Relaxed structures from a DFT study of Mg on Te's site in TeO2 (P41212)

They can include metastable forms and reference structures, such as a clean host or a free molecule. Learned potentials proposed many of the starting structures, and made any amorphous part.

A periodic cell (MgO32Te15, charge -2), relaxed in r2SCAN:
48
Lattice="-9.6885 0 0 0 -9.6885 0 -4.8443 -4.8443 7.7035" pbc="T T T"
Mg -9.351 -9.35 -0.001
Te -9.546 -4.747 0.006
Te -4.687 -4.687 0.001
O -8.036 -6.041 0.545
O -3.09 -6.015 0.523
O -8.139 -1.203 0.482
O -3.076 -1.131 0.491
O -4.171 -8.418 1.391
O -9.024 -3.64 1.442
O -4.117 -3.549 1.381
O -8.969 -8.399 1.637
Te -2.546 -7.158 1.928
Te -7.488 -2.255 1.85
Te -2.514 -2.233 1.91
Te -7.534 -7.238 1.963
O -10.969 -10.319 2.432
O -6.151 -10.323 2.445
O -10.871 -5.577 2.419
O -6.052 -5.459 2.436
O -8.578 -11.453 3.313
O -3.706 -11.433 3.293
O -3.642 -6.595 3.339
O -8.441 -6.526 3.483
Te -9.785 -9.824 3.842
Te -5 -9.845 3.851
Te -9.806 -4.962 3.851
Te -4.981 -4.941 3.862
O -11.369 -3.596 4.221
O -11.438 -8.484 4.367
O -6.587 -8.55 4.411
O -6.609 -3.733 4.392
O -5.478 -10.995 5.26
O -10.304 -10.895 5.269
O -5.477 -6.124 5.274
O -10.42 -6.026 5.285
Te -12.081 -12.378 5.74
Te -12.001 -7.387 5.779
Te -7.077 -7.36 5.794
Te -7.1 -12.331 5.854
O -13.244 -4.124 6.066
O -13.261 -9.014 6.313
O -8.394 -8.963 6.324
O -8.484 -4.179 6.262
O -6.049 -12.983 7.222
O -10.886 -12.88 7.159
O -10.858 -7.932 7.183
O -5.975 -7.92 7.214
Te -9.592 -14.391 7.697

A periodic cell (MgO32Te15), relaxed in r2SCAN:
48
Lattice="-9.6885 0 0 0 -9.6885 0 -4.8443 -4.8443 7.7035" pbc="T T T"
Mg -9.398 -9.331 0.113
O -3.28 -1.311 0.443
O -8.077 -1.114 0.428
O -3.111 -5.993 0.472
O -8.205 -6.312 0.718
O -4.171 -8.426 1.369
O -4.283 -3.677 1.394
O -8.91 -3.64 1.401
Te -7.461 -2.17 1.805
Te -2.575 -7.145 1.878
Te -2.72 -2.409 1.859
O -1.477 -10.387 2.214
O -9.128 -8.774 2.248
Te -7.368 -7.121 2.209
O -6.179 -10.287 2.448
O -10.887 -5.546 2.412
O -6.106 -5.604 2.505
O -8.632 -11.301 3.232
O -3.812 -11.533 3.295
O -3.652 -6.624 3.329
Te -9.968 -9.871 3.51
O -8.441 -6.503 3.619
Te -9.857 -4.905 3.848
Te -5.001 -9.877 3.86
Te -4.967 -4.978 3.941
O -11.141 -8.37 4.161
O -11.408 -3.55 4.226
O -6.544 -8.469 4.384
O -6.57 -3.768 4.411
O -10.27 -10.677 5.125
O -5.521 -10.974 5.29
O -10.492 -5.947 5.303
O -5.407 -6.121 5.356
Te -11.901 -7.43 5.691
Te -12.126 -12.365 5.759
Te -7.062 -7.36 5.837
Te -7.092 -12.384 5.889
O -13.315 -4.066 6.111
O -13.119 -9.116 6.32
O -8.353 -8.963 6.276
O -8.456 -4.233 6.273
O -10.841 -12.807 7.094
O -10.781 -7.912 7.106
O -5.927 -7.982 7.214
O -6.056 -12.975 7.304
Te -9.535 -9.586 7.586
Te -9.63 -14.39 7.676
Te -14.351 -9.576 7.686

A periodic cell (MgO32Te15, charge -1, atomic moments summing to 0.9 μB), relaxed in r2SCAN:
48
Lattice="-9.6885 0 0 0 -9.6885 0 -4.8443 -4.8443 7.7035" pbc="T T T"
Mg -9.349 -9.31 0.042
O -8.117 -1.185 0.432
O -3.111 -6.016 0.52
O -3.149 -1.202 0.494
O -8.164 -6.229 0.606
O -4.17 -8.445 1.392
O -8.983 -3.677 1.413
O -4.159 -3.594 1.421
Te -7.502 -2.244 1.817
O -8.983 -8.577 1.862
Te -2.574 -7.163 1.929
Te -2.553 -2.271 1.922
Te -7.515 -7.272 2.061
O -11.031 -10.287 2.333
O -10.887 -5.585 2.428
O -6.147 -10.343 2.45
O -6.155 -5.542 2.484
O -8.648 -11.414 3.241
O -3.698 -6.605 3.323
O -3.688 -11.457 3.35
O -8.482 -6.596 3.55
Te -9.834 -9.792 3.701
Te -9.807 -4.991 3.848
Te -5.008 -9.853 3.858
Te -5.023 -4.974 3.861
O -11.366 -3.6 4.198
O -11.411 -8.42 4.285
O -6.592 -8.514 4.381
O -6.61 -3.721 4.392
O -10.501 -10.854 5.165
O -5.514 -10.972 5.281
O -5.474 -6.105 5.317
O -10.47 -5.992 5.307
Te -11.982 -12.344 5.71
Te -11.991 -7.405 5.765
Te -7.076 -7.368 5.808
Te -7.103 -12.342 5.872
O -13.261 -3.99 6.082
O -13.189 -9.107 6.327
O -8.381 -8.99 6.326
O -8.451 -4.226 6.275
O -10.824 -12.845 7.117
O -5.945 -7.963 7.192
O -10.829 -7.928 7.155
O -6.043 -12.971 7.25
Te -9.581 -14.419 7.697
Te -14.396 -9.615 7.69
Te -9.529 -9.546 7.698

A periodic cell (MgO32Te15, charge -1, atomic moments summing to 0.9 μB), relaxed in r2SCAN:
48
Lattice="-9.6885 0 0 0 -9.6885 0 -4.8443 -4.8443 7.7035" pbc="T T T"
Te -4.726 -9.564 0.005
Te -4.672 -4.682 0.002
O -8.111 -1.195 0.447
O -3.082 -5.999 0.533
O -3.102 -1.143 0.506
O -8.073 -6.09 0.576
O -4.185 -8.4 1.389
O -9.013 -3.636 1.431
O -4.127 -3.554 1.402
O -8.874 -8.493 1.723
Te -7.487 -2.239 1.839
Te -2.547 -7.154 1.932
Te -2.519 -2.246 1.919
Te -7.498 -7.204 2.003
O -10.977 -10.295 2.386
O -6.118 -10.342 2.438
O -10.858 -5.588 2.422
O -6.055 -5.561 2.482
O -8.59 -11.419 3.291
O -3.666 -11.445 3.343
O -3.631 -6.594 3.361
O -8.437 -6.547 3.511
Te -9.814 -9.812 3.8
Te -4.99 -9.845 3.855
Te -9.8 -4.968 3.853
Te -4.966 -4.975 3.903
O -11.368 -3.595 4.194
O -11.426 -8.475 4.346
O -6.585 -8.518 4.369
O -6.569 -3.748 4.411
O -10.4 -10.898 5.227
O -5.486 -10.969 5.275
O -5.445 -6.133 5.324
O -10.422 -6.016 5.29
Te -12.032 -12.35 5.702
Te -11.985 -7.397 5.782
Te -7.081 -7.369 5.791
Te -7.073 -12.34 5.871
O -13.316 -4.038 5.984
O -13.23 -9.037 6.321
O -8.385 -8.982 6.308
O -8.468 -4.179 6.279
O -10.917 -12.918 7.13
O -5.975 -7.95 7.202
O -10.829 -7.935 7.176
O -6.023 -12.969 7.255
Mg -14.162 -14.18 7.702
Te -14.397 -9.579 7.702

A periodic cell (MgO64Te31, charge -2), relaxed in r2SCAN:
96
Lattice="0 9.6885 -7.7035 9.6885 0 -7.7035 -9.6885 0 -7.7035" pbc="T T T"
O -1.291 9.026 -20.737
O 1.09 7.915 -19.78
Te -0.146 9.532 -19.327
O -1.736 5.961 -18.724
O -0.728 8.425 -17.891
O 4.106 8.395 -17.886
Te -2.271 7.125 -17.336
Te 2.53 7.079 -17.342
O -3.572 5.505 -16.806
O 1.257 5.472 -16.792
O -1.149 6.613 -15.922
O 3.671 6.578 -15.927
Te 0.13 4.94 -15.378
Te -4.701 4.986 -15.407
O 1.635 3.63 -14.863
O -3.089 3.672 -14.889
O -8.186 8.444 -14.924
O -3.074 8.537 -14.892
O 1.719 8.502 -14.878
O 6.564 8.507 -14.921
O -4.18 6.112 -14.007
O 0.665 6.085 -13.976
O 5.526 6.104 -14.014
O 0.675 1.278 -13.766
Te -7.52 7.41 -13.557
Te -2.544 2.523 -13.496
Te -2.563 7.416 -13.477
Te 2.269 7.379 -13.466
Te 7.124 7.401 -13.495
Te 2.123 2.433 -13.45
O -6.121 4.123 -12.955
O -1.22 4.114 -12.958
O 3.594 4.251 -12.997
O -6.192 9.027 -13.008
O 3.593 8.988 -13
O -1.265 8.96 -12.92
O -3.67 3.08 -12.093
O 5.959 3.059 -12.067
O 6.004 7.916 -12.076
O -3.729 7.95 -12.09
O 1.175 7.923 -12.037
O 1.221 3.177 -11.936
Te 4.679 4.706 -11.577
Te -5.052 9.527 -11.593
Te 4.692 9.559 -11.578
Te -4.981 4.678 -11.533
Te -0.128 4.691 -11.533
Te -0.156 9.542 -11.486
O -6.51 1.22 -11.175
O -1.763 1.176 -11.073
O 3.043 1.14 -11.043
O -6.627 5.96 -11.044
O -1.77 6.005 -11.034
O 3.083 6.019 -11.018
O 4.124 3.569 -10.154
O 4.116 8.469 -10.151
O 9.026 3.498 -10.102
O -5.436 3.594 -10.112
O -0.7 3.594 -10.109
O -0.662 8.398 -10.075
Te -7.253 2.122 -9.66
Te 7.411 2.168 -9.552
Te -2.307 2.268 -9.643
Te 2.549 2.289 -9.631
Te -2.286 7.123 -9.614
Te 2.526 7.144 -9.614
O 6.02 0.612 -9.176
O -3.599 0.662 -9.134
O 1.257 0.652 -9.106
O -3.582 5.524 -9.096
O 1.245 5.517 -9.083
O 8.446 1.504 -8.186
O -6.055 1.633 -8.248
O -1.183 1.719 -8.232
O 3.676 1.729 -8.222
O -1.179 6.562 -8.19
O 3.677 6.6 -8.222
Te -4.746 0.128 -7.732
Te 0.127 0.125 -7.704
Te 4.95 0.105 -7.713
Mg -9.399 0.288 -7.703
Te 0.107 4.948 -7.694
Te -4.724 4.963 -7.704
O -3.109 3.667 -7.184
O 1.73 3.673 -7.185
O 5.518 1.242 -6.323
O -4.214 1.253 -6.318
O 0.655 1.254 -6.3
O 0.613 6.017 -6.23
Te -2.608 2.528 -5.768
Te 2.29 2.547 -5.774
O -1.295 4.106 -5.223
O 1.139 3.04 -4.364
Te -0.16 4.636 -3.814
O -1.772 1.09 -3.33
O 1.28 0.674 -1.64

A periodic cell (MgO64Te31), relaxed in r2SCAN:
96
Lattice="0 9.6885 -7.7035 9.6885 0 -7.7035 -9.6885 0 -7.7035" pbc="T T T"
O -1.492 8.963 -20.883
O 1.064 8.122 -19.778
Te -0.316 9.503 -19.579
Te 4.657 9.552 -19.279
O -1.71 6.007 -18.712
O -0.704 8.658 -17.972
O 4.05 8.454 -17.88
Te -2.289 7.081 -17.293
Te 2.543 7.051 -17.324
O -3.579 5.593 -16.805
O 1.388 5.362 -16.682
O -1.039 6.616 -15.972
O 3.754 6.567 -15.967
O -6.03 6.654 -15.891
Te -4.731 5.043 -15.376
Mg 0.281 0.349 -15.294
Te 0.137 4.922 -15.348
O 6.382 8.331 -14.95
O -3.122 3.735 -14.89
O -2.989 8.544 -14.905
O 1.739 8.464 -14.905
O -8.144 8.566 -14.904
O 1.439 3.342 -14.692
O 5.423 5.938 -13.988
O -4.192 6.166 -14.001
O 0.726 6.024 -13.941
Te -7.493 7.522 -13.55
Te -2.562 2.578 -13.51
Te 6.953 7.239 -13.521
Te 2.295 7.398 -13.449
Te -2.529 7.468 -13.441
Te 2.279 2.555 -13.188
O 0.528 0.935 -13.136
O 3.553 9.033 -12.993
O -6.182 9.094 -12.999
O -6.096 4.141 -12.948
O 3.507 4.127 -12.946
O -1.229 4.177 -12.924
O -1.258 8.986 -12.884
O -3.67 3.087 -12.079
O 5.935 3.086 -12.123
O 5.894 7.816 -12.077
O -3.736 7.999 -12.085
O 1.173 7.915 -12.039
O 1.224 3.241 -11.803
Te 4.694 4.698 -11.552
Te 4.683 9.556 -11.572
Te -4.95 4.726 -11.541
Te -0.168 4.813 -11.508
Te -0.135 9.56 -11.454
O -1.441 1.323 -11.226
O -6.487 1.226 -11.125
O 3.075 1.287 -11.051
O -6.63 5.995 -11.074
O 3.109 6.017 -11.011
O -1.771 6.089 -11.042
O 9.02 3.52 -10.065
O 4.189 3.618 -10.115
O -5.379 3.684 -10.081
O -0.729 3.724 -10.058
O 4.13 8.474 -10.131
O -0.631 8.418 -10.042
Te -2.177 2.291 -9.684
Te -7.214 2.132 -9.599
Te 2.546 2.325 -9.558
Te -2.272 7.189 -9.581
Te 2.531 7.16 -9.62
Te 7.429 2.155 -9.5
O -8.405 0.737 -9.233
O -3.491 0.662 -9.175
O 6.072 0.579 -9.135
O 1.365 0.662 -9.126
O -3.521 5.529 -9.106
O 1.259 5.557 -9.057
O -1.06 1.756 -8.293
O -5.954 1.657 -8.242
O 3.736 1.8 -8.192
O -1.173 6.614 -8.165
O 8.462 1.541 -8.094
Te -4.662 0.15 -7.777
Te -4.723 4.896 -7.821
Te 0.203 0.129 -7.733
Te 4.931 0.114 -7.705
Te 0.126 5.021 -7.649
O -3.061 3.633 -7.266
O 1.738 3.719 -7.135
O 0.704 1.241 -6.316
O 5.579 1.21 -6.313
O -4.153 1.25 -6.326
O 0.643 6.124 -6.21
Te -2.588 2.54 -5.795
Te 2.309 2.576 -5.749
O -1.292 4.132 -5.208
O 1.14 3.039 -4.334
Te -0.137 4.612 -3.799
O -1.733 1.097 -3.281

A periodic cell (MgO64Te31, charge -1, atomic moments summing to 0.8 μB), relaxed in r2SCAN:
96
Lattice="0 9.6885 -7.7035 9.6885 0 -7.7035 -9.6885 0 -7.7035" pbc="T T T"
O -1.266 9.074 -20.774
O 1.099 7.968 -19.816
Te -0.109 9.572 -19.366
Te 4.626 9.552 -19.307
O -1.699 5.97 -18.731
O 4.085 8.425 -17.894
O -0.721 8.451 -17.932
Te 2.541 7.102 -17.334
Te -2.204 7.154 -17.347
O 1.318 5.442 -16.794
O -3.533 5.521 -16.767
O -1.06 6.648 -15.948
O 3.707 6.603 -15.943
Mg 0.273 0.332 -15.383
Te 0.147 4.938 -15.404
Te -4.689 4.988 -15.409
Te 4.999 4.988 -15.381
O -8.187 8.479 -14.974
O 1.624 3.557 -14.922
O -3.104 3.677 -14.871
O -3.078 8.507 -14.887
O 1.722 8.491 -14.867
O 6.584 8.523 -14.927
O 0.706 6.032 -13.968
O -4.195 6.091 -13.958
O 5.574 6.138 -14.011
O 0.707 1.242 -13.703
Te -7.52 7.45 -13.599
Te 2.143 2.442 -13.454
Te -2.569 2.549 -13.461
Te 2.273 7.369 -13.453
Te 7.181 7.428 -13.521
Te -2.578 7.39 -13.442
O -6.155 4.16 -12.968
O 3.638 4.285 -13.026
O 3.626 8.966 -12.987
O -6.182 9.065 -13.037
O -1.247 4.137 -12.946
O -1.3 8.953 -12.892
O -3.723 3.124 -12.075
O 5.979 3.073 -12.062
O -3.758 7.937 -12.084
O 6.064 7.918 -12.071
O 1.235 3.224 -11.962
O 1.162 7.915 -12.043
Te -5.035 4.722 -11.574
Te 4.702 4.722 -11.582
Te 4.775 9.508 -11.599
Te -0.122 4.717 -11.55
Te 9.549 4.653 -11.492
Te -0.173 9.547 -11.488
O -6.44 1.238 -11.181
O -1.752 1.232 -11.101
O 3.041 1.169 -11.065
O -6.625 6.005 -11.072
O -1.77 6.063 -11.059
O 3.099 6.026 -11.029
O 4.126 3.58 -10.168
O 4.161 8.468 -10.155
O 9.042 3.535 -10.068
O -5.581 3.639 -10.109
O -0.697 3.638 -10.11
O -0.653 8.447 -10.033
Te -7.097 2.159 -9.688
Te -2.263 2.288 -9.639
Te 2.57 2.308 -9.634
Te -2.292 7.139 -9.609
Te 2.549 7.143 -9.618
Te 7.417 2.188 -9.536
O -8.4 0.851 -9.318
O 6.042 0.625 -9.173
O -3.521 0.638 -9.124
O 1.312 0.642 -9.08
O -3.575 5.514 -9.113
O 1.275 5.529 -9.072
O -5.971 1.684 -8.264
O 8.446 1.529 -8.161
O -1.116 1.745 -8.246
O 3.712 1.759 -8.234
O -1.183 6.572 -8.192
O 3.7 6.622 -8.219
Te -4.655 0.101 -7.721
Te 0.153 0.129 -7.705
Te 4.956 0.127 -7.718
Te 0.113 4.968 -7.694
O -3.086 3.687 -7.165
O 1.699 3.661 -7.157
O -4.157 1.24 -6.312
O 0.658 1.241 -6.264
O 5.514 1.243 -6.306
O 0.623 6.054 -6.244
Te -2.574 2.545 -5.752
Te 2.268 2.524 -5.766
O -1.246 4.102 -5.211
O 1.19 3.015 -4.292
O -1.751 1.128 -3.326

A periodic cell (MgO32Te15), relaxed in r2SCAN:
48
Lattice="-9.6885 0 0 0 -9.6885 0 -4.8443 -4.8443 7.7035" pbc="T T T"
Te -9.544 -4.721 0.023
Te -4.654 -4.717 0.045
Mg -9.547 -9.62 0.505
O -3.035 -5.986 0.536
O -8.061 -1.197 0.491
O -3.04 -1.089 0.479
O -8.096 -6.089 0.566
O -4.199 -8.363 1.405
O -8.997 -3.612 1.449
O -4.096 -3.508 1.396
Te -7.404 -2.29 1.83
O -9.004 -8.398 1.924
Te -2.538 -7.139 1.945
Te -2.523 -2.256 1.854
Te -7.511 -7.187 2.006
O -10.709 -10.309 2.208
O -6.039 -10.343 2.342
O -10.865 -5.599 2.446
O -5.964 -5.453 2.365
O -3.534 -11.289 3.3
O -8.408 -11.403 3.351
O -3.599 -6.593 3.374
O -8.347 -6.347 3.502
Te -9.719 -9.789 3.751
Te -4.996 -9.777 3.789
Te -9.837 -4.984 3.902
Te -4.986 -5.001 3.875
O -11.431 -8.578 4.319
O -6.629 -3.724 4.307
O -6.667 -8.619 4.373
O -11.676 -3.854 4.46
O -10.416 -11.099 5.064
O -5.476 -11.025 5.134
O -5.545 -6.232 5.189
O -10.328 -6.156 5.288
Te -7.063 -12.227 5.673
Te -11.954 -12.15 5.678
Te -11.96 -7.468 5.761
Te -7.118 -7.409 5.772
O -13.247 -9.063 6.304
O -8.406 -9.055 6.314
O -8.413 -4.06 6.316
O -4.538 -13.515 6.442
O -5.774 -12.938 7.025
O -10.995 -12.873 7.144
O -10.846 -8.004 7.185
O -5.996 -7.923 7.208
Te -9.552 -14.341 7.693

A periodic cell (MgO32Te15), relaxed in HSE06:
48
Lattice="-9.6885 0 0 0 -9.6885 0 -4.8443 -4.8443 7.7035" pbc="T T T"
Mg -9.386 -9.331 0.091
O -8.101 -1.128 0.417
O -3.13 -6.015 0.47
O -3.316 -1.336 0.461
O -8.18 -6.313 0.7
O -4.14 -8.453 1.364
O -8.884 -3.67 1.398
O -4.311 -3.704 1.397
Te -7.496 -2.161 1.798
Te -2.592 -7.138 1.876
Te -2.789 -2.428 1.876
O -9.172 -8.797 2.25
Te -7.356 -7.069 2.202
O -1.568 -10.429 2.305
O -10.923 -5.532 2.427
O -6.223 -10.281 2.467
O -6.105 -5.592 2.491
O -8.697 -11.335 3.188
O -3.886 -11.576 3.299
O -3.678 -6.616 3.303
Te -9.991 -9.88 3.501
O -8.439 -6.479 3.592
Te -9.88 -4.905 3.837
Te -5.035 -9.906 3.865
Te -4.966 -4.976 3.924
O -11.171 -8.384 4.148
O -11.364 -3.512 4.258
O -6.501 -8.45 4.411
O -6.554 -3.774 4.404
O -10.129 -10.567 5.175
O -5.566 -10.975 5.295
O -5.392 -6.098 5.334
O -10.525 -5.951 5.273
Te -11.887 -7.44 5.666
Te -12.088 -12.353 5.791
Te -7.092 -12.419 5.884
Te -7.018 -7.363 5.854
O -13.273 -4.027 6.14
O -13.121 -9.13 6.314
O -8.453 -4.259 6.268
O -8.252 -8.923 6.368
O -10.752 -7.935 7.048
O -10.79 -12.786 7.098
O -5.852 -7.934 7.217
O -6.065 -13.014 7.287
Te -9.515 -9.579 7.558
Te -9.619 -14.382 7.675
Te -14.346 -9.55 7.667

A periodic cell (MgO32Te15, charge -1, net moment 1 μB), relaxed in HSE06:
48
Lattice="-9.6885 0 0 0 -9.6885 0 -4.8443 -4.8443 7.7035" pbc="T T T"
Mg -9.371 -9.309 0.047
Te -4.667 -4.683 0.013
O -8.17 -1.197 0.44
O -3.124 -6.017 0.536
O -3.154 -1.189 0.501
O -8.153 -6.216 0.575
O -4.156 -8.452 1.39
O -8.98 -3.695 1.416
O -4.138 -3.574 1.428
O -9.007 -8.533 1.831
Te -7.549 -2.237 1.82
Te -2.584 -7.156 1.935
Te -2.57 -2.259 1.926
Te -7.561 -7.285 2.022
O -11.02 -10.289 2.358
O -10.875 -5.608 2.43
O -6.118 -5.52 2.449
O -6.158 -10.356 2.457
O -8.667 -11.417 3.25
O -3.683 -6.592 3.325
O -3.674 -11.436 3.352
O -8.467 -6.577 3.524
Te -9.847 -9.797 3.722
Te -9.795 -5.029 3.841
Te -5.042 -4.979 3.841
Te -5.037 -9.867 3.864
O -11.34 -3.598 4.205
O -11.434 -8.437 4.3
O -6.585 -8.533 4.4
O -6.615 -3.728 4.377
O -10.522 -10.866 5.211
O -5.53 -10.987 5.274
O -5.496 -6.109 5.291
O -10.475 -6.012 5.289
Te -11.901 -12.335 5.702
Te -11.988 -7.422 5.766
Te -7.057 -7.385 5.811
Te -7.094 -12.371 5.859
O -13.213 -3.909 6.122
O -13.205 -9.099 6.326
O -8.381 -8.983 6.345
O -8.449 -4.233 6.265
O -10.781 -12.813 7.118
O -6.063 -12.994 7.238
O -5.94 -7.96 7.195
O -10.839 -7.945 7.154
Te -9.548 -14.414 7.7
Te -14.389 -9.613 7.686

A periodic cell (MgO32Te15, charge -2), relaxed in HSE06:
48
Lattice="-9.6885 0 0 0 -9.6885 0 -4.8443 -4.8443 7.7035" pbc="T T T"
Mg -9.35 -9.349 0
Te -9.531 -4.73 0.01
Te -4.671 -4.671 0
O -8.053 -6.044 0.549
O -3.099 -6.014 0.522
O -8.148 -1.207 0.483
O -3.087 -1.13 0.496
O -4.165 -8.416 1.385
O -9.013 -3.642 1.444
O -4.105 -3.549 1.377
O -8.961 -8.39 1.627
Te -7.512 -2.239 1.849
Te -2.563 -7.144 1.924
Te -2.527 -2.214 1.911
Te -7.547 -7.22 1.968
O -10.97 -10.332 2.442
O -10.874 -5.59 2.423
O -6.042 -5.455 2.427
O -6.151 -10.337 2.451
O -8.575 -11.441 3.315
O -3.709 -11.419 3.287
O -3.638 -6.583 3.334
O -8.446 -6.515 3.474
Te -5.011 -9.855 3.853
Te -9.805 -9.846 3.85
Te -9.822 -4.977 3.853
Te -5.003 -4.96 3.856
O -11.359 -3.601 4.23
O -6.574 -8.552 4.417
O -11.428 -8.481 4.37
O -6.598 -3.73 4.389
O -5.492 -10.995 5.254
O -10.3 -10.885 5.278
O -5.488 -6.124 5.264
O -10.434 -6.028 5.282
Te -12.065 -12.391 5.736
Te -11.988 -7.406 5.779
Te -7.059 -7.37 5.792
Te -7.082 -12.356 5.855
O -13.234 -4.117 6.076
O -13.26 -9.007 6.32
O -8.392 -8.95 6.327
O -8.486 -4.168 6.26
O -6.051 -12.992 7.221
O -10.889 -12.897 7.155
O -10.858 -7.942 7.182
O -5.975 -7.931 7.208
Te -9.574 -14.374 7.693

A periodic cell (MgO32Te15, charge -1, net moment 1 μB), relaxed in HSE06:
48
Lattice="-9.6885 0 0 0 -9.6885 0 -4.8443 -4.8443 7.7035" pbc="T T T"
Te -4.746 -9.533 0
Te -9.55 -4.686 0
O -3.094 -6.014 0.519
O -8.13 -1.213 0.466
O -3.114 -1.123 0.501
O -7.962 -5.944 0.574
O -4.209 -8.385 1.385
O -9.052 -3.608 1.445
O -4.123 -3.569 1.37
O -8.773 -8.376 1.548
Te -2.577 -7.14 1.925
Te -7.51 -2.232 1.853
Te -2.542 -2.217 1.906
Te -7.512 -7.069 1.992
O -10.966 -10.338 2.431
O -6.146 -10.35 2.439
O -10.891 -5.585 2.428
O -6.05 -5.656 2.501
O -8.569 -11.444 3.327
O -3.708 -11.44 3.301
O -3.632 -6.593 3.369
O -8.474 -6.52 3.483
Te -9.812 -9.858 3.85
Te -5.004 -9.87 3.839
Te -4.962 -5.002 3.95
Te -9.865 -4.933 3.856
O -11.356 -3.555 4.199
O -11.417 -8.488 4.368
O -6.557 -8.484 4.354
O -6.561 -3.785 4.415
O -5.507 -10.973 5.256
O -10.321 -10.892 5.284
O -10.45 -5.994 5.282
O -5.439 -6.127 5.36
Te -12.086 -12.37 5.714
Te -11.976 -7.408 5.773
Te -7.082 -7.395 5.785
Te -7.064 -12.384 5.874
O -13.29 -4.131 5.915
O -13.269 -8.986 6.316
O -8.38 -8.966 6.282
O -8.504 -4.147 6.276
O -6.015 -13.019 7.234
O -10.976 -12.931 7.152
O -6.002 -7.967 7.206
O -10.827 -7.946 7.161
Mg -14.139 -14.22 7.626
Te -9.514 -9.509 7.67

A periodic cell (MgO32Te15), relaxed in DD-RSH-CAM:
48
Lattice="-9.6885 0 0 0 -9.6885 0 -4.8443 -4.8443 7.7035" pbc="T T T"
Mg -9.336 -9.297 0.091
O -8.122 -1.119 0.437
O -3.142 -6.004 0.494
O -3.334 -1.309 0.506
O -8.149 -6.278 0.701
O -4.125 -8.437 1.342
O -8.879 -3.657 1.37
O -4.325 -3.692 1.365
Te -7.55 -2.14 1.812
Te -2.612 -7.119 1.872
Te -2.849 -2.422 1.895
O -9.239 -8.821 2.221
Te -7.373 -7.038 2.192
O -1.682 -10.454 2.448
O -6.294 -10.292 2.514
O -6.121 -5.598 2.505
O -10.954 -5.534 2.451
O -8.787 -11.33 3.141
O -3.985 -11.611 3.27
O -3.706 -6.598 3.267
Te -10.026 -9.869 3.488
O -8.473 -6.473 3.549
Te -9.903 -4.918 3.829
Te -5.079 -9.948 3.866
Te -4.972 -5.005 3.906
O -11.183 -8.382 4.14
O -11.347 -3.519 4.284
O -6.492 -8.481 4.442
O -6.531 -3.819 4.438
O -10.055 -10.475 5.169
O -10.524 -5.968 5.241
O -5.595 -11.001 5.287
O -5.381 -6.13 5.288
Te -11.852 -7.45 5.647
Te -12.035 -12.357 5.804
Te -7.066 -12.466 5.889
Te -6.974 -7.386 5.855
O -13.214 -3.996 6.191
O -13.084 -9.111 6.329
O -8.416 -4.286 6.3
O -8.171 -8.901 6.444
O -10.69 -7.956 6.976
O -10.728 -12.785 7.065
O -5.783 -7.926 7.18
O -6.035 -13.049 7.266
Te -9.487 -9.559 7.537
Te -14.322 -9.517 7.645
Te -9.586 -14.374 7.68

A periodic cell (MgO32Te15, charge -2), relaxed in DD-RSH-CAM:
48
Lattice="-9.6885 0 0 0 -9.6885 0 -4.8443 -4.8443 7.7035" pbc="T T T"
Mg -9.328 -9.328 0
Te -9.511 -4.708 0.009
Te -4.649 -4.649 0
O -8.174 -1.19 0.516
O -3.095 -1.107 0.531
O -8.061 -5.998 0.581
O -3.108 -5.982 0.554
O -4.148 -8.387 1.352
O -9.018 -3.615 1.419
O -4.102 -3.526 1.354
O -8.969 -8.346 1.596
Te -2.578 -7.114 1.924
Te -7.541 -2.225 1.856
Te -2.556 -2.196 1.919
Te -7.582 -7.192 1.958
O -10.899 -5.592 2.45
O -11.007 -10.352 2.488
O -6.181 -10.352 2.477
O -6.042 -5.452 2.451
O -8.609 -11.426 3.289
O -3.736 -11.41 3.265
O -3.651 -6.575 3.312
O -8.473 -6.502 3.443
Te -9.821 -9.852 3.844
Te -5.044 -9.888 3.852
Te -9.844 -4.999 3.852
Te -5.008 -4.976 3.86
O -11.347 -3.628 4.262
O -6.565 -8.579 4.439
O -11.419 -8.494 4.392
O -6.582 -3.764 4.416
O -5.507 -11.025 5.228
O -5.509 -6.161 5.217
O -10.296 -10.886 5.253
O -10.436 -6.054 5.255
Te -12.036 -12.426 5.746
Te -7.07 -12.384 5.849
Te -11.959 -7.421 5.78
Te -7.04 -7.4 5.786
O -13.19 -4.125 6.108
O -8.37 -8.946 6.349
O -8.459 -4.172 6.286
O -13.232 -8.992 6.353
O -10.843 -12.905 7.123
O -10.826 -7.952 7.149
O -6.034 -13.019 7.188
O -5.952 -7.938 7.174
Te -9.554 -14.355 7.695

A periodic cell (MgO32Te15, charge -1, net moment 1 μB), relaxed in DD-RSH-CAM:
48
Lattice="-9.6885 0 0 0 -9.6885 0 -4.8443 -4.8443 7.7035" pbc="T T T"
Te -4.728 -9.518 0.004
O -8.153 -1.184 0.5
O -3.123 -1.097 0.538
O -3.11 -5.981 0.552
O -7.955 -5.895 0.615
O -4.119 -3.537 1.34
O -4.194 -8.359 1.352
O -9.056 -3.575 1.418
O -8.764 -8.318 1.528
Te -2.595 -7.112 1.923
Te -7.544 -2.209 1.86
Te -2.565 -2.198 1.909
Te -7.51 -7.021 2.002
O -11.011 -10.352 2.474
O -6.175 -10.37 2.466
O -6.064 -5.672 2.518
O -10.913 -5.594 2.456
O -8.606 -11.423 3.3
O -3.736 -11.432 3.275
O -3.649 -6.591 3.343
O -8.483 -6.5 3.462
Te -9.84 -9.868 3.847
Te -5.032 -9.907 3.838
Te -4.974 -5.035 3.939
Te -9.893 -4.945 3.857
O -11.354 -3.585 4.222
O -11.41 -8.494 4.388
O -6.552 -8.52 4.384
O -6.547 -3.831 4.442
O -5.52 -11.014 5.227
O -10.327 -10.895 5.26
O -5.446 -6.17 5.31
O -10.455 -6.015 5.255
Te -12.066 -12.409 5.717
Te -11.954 -7.417 5.772
Te -7.066 -7.426 5.783
Te -7.045 -12.424 5.867
O -13.258 -4.136 5.941
O -13.241 -8.967 6.347
O -8.358 -8.958 6.306
O -8.478 -4.154 6.304
O -10.933 -12.941 7.116
O -10.799 -7.956 7.126
O -5.997 -13.047 7.21
O -5.976 -7.987 7.173
Mg -14.105 -14.191 7.628
Te -14.375 -9.504 7.703
Te -9.494 -9.483 7.669
